Relaxed structures: HfNbCSn

In HfNbCSn, every Sn atom was replaced by Al or Ga. Each began in the structure of HfNbCSn, and the atoms and the lattice relaxed within its symmetry.

HfNbCSn (P63mc), relaxed in LDA (VASP):
{"group": "P6_3mc", "cell": {"a": 3.215, "c": 14.129}, "sites": [["C", "2a", 0, 0, 0.4139], ["Hf", "2b", "1/3", "2/3", 0.0007], ["Nb", "2b", "1/3", "2/3", 0.3301], ["Sn", "2b", "1/3", "2/3", 0.6692]]}

HfNbCAl (P63mc), relaxed in LDA (VASP):
{"group": "P6_3mc", "cell": {"a": 3.131, "c": 14.058}, "sites": [["Al", "2b", "1/3", "2/3", 0.6701], ["C", "2a", 0, 0, 0.413], ["Hf", "2b", "1/3", "2/3", 0.004], ["Nb", "2b", "1/3", "2/3", 0.3267]]}

HfNbCGa (P63mc), relaxed in PBEsol (our DFT code):
{"group": "P6_3mc", "cell": {"a": 3.162, "c": 13.786}, "sites": [["C", "2a", 0, 0, 0.4133], ["Ga", "2b", "1/3", "2/3", 0.6692], ["Hf", "2b", "1/3", "2/3", 0.006], ["Nb", "2b", "1/3", "2/3", 0.3254]]}

HfNbCGa (P63mc), relaxed in LDA (VASP):
{"group": "P6_3mc", "cell": {"a": 3.144, "c": 13.651}, "sites": [["C", "2a", 0, 0, 0.4134], ["Ga", "2b", "1/3", "2/3", 0.669], ["Hf", "2b", "1/3", "2/3", 0.0064], ["Nb", "2b", "1/3", "2/3", 0.325]]}

HfNbCGa (P63mc), held on the lattice of HfNbCSn, relaxed in r2SCAN (our DFT code):
{"group": "P6_3mc", "cell": {"a": 3.262, "c": 14.303}, "sites": [["C", "2a", 0, 0, 0.4134], ["Ga", "2b", "1/3", "2/3", 0.6698], ["Hf", "2b", "1/3", "2/3", 0.0031], ["Nb", "2b", "1/3", "2/3", 0.3275]]}

HfNbCGa (P63mc), held on the lattice of HfNbCSn, relaxed in PBEsol (our DFT code):
{"group": "P6_3mc", "cell": {"a": 3.235, "c": 14.238}, "sites": [["C", "2a", 0, 0, 0.4131], ["Ga", "2b", "1/3", "2/3", 0.67], ["Hf", "2b", "1/3", "2/3", 0.003], ["Nb", "2b", "1/3", "2/3", 0.3278]]}

HfNbCGa (P63mc), held on the lattice of HfNbCSn, relaxed in LDA (VASP):
{"group": "P6_3mc", "cell": {"a": 3.216, "c": 14.129}, "sites": [["C", "2a", 0, 0, 0.4133], ["Ga", "2b", "1/3", "2/3", 0.6698], ["Hf", "2b", "1/3", "2/3", 0.0033], ["Nb", "2b", "1/3", "2/3", 0.3275]]}
